Relaxed structures: CdHgSeTe

In CdHgSeTe, a fraction x of the Se atoms was replaced by S. Every composition used one cell of 12 atoms with 3 of these sites, and the atoms and the lattice relaxed.

CdHgSTe (Cm), relaxed in PBEsol:
{"group": "Cm", "cell": {"a": 7.566, "b": 4.368, "c": 7.582, "beta": 109.42}, "sites": [["Cd", "2a", 0.0087, 0.5, 0.526], ["Hg", "2a", 0.4925, 0.5, 0.9778], ["S", "2a", 0.1254, 0.5, 0.8763], ["Te", "2a", 0.1234, 0, 0.3698]]}
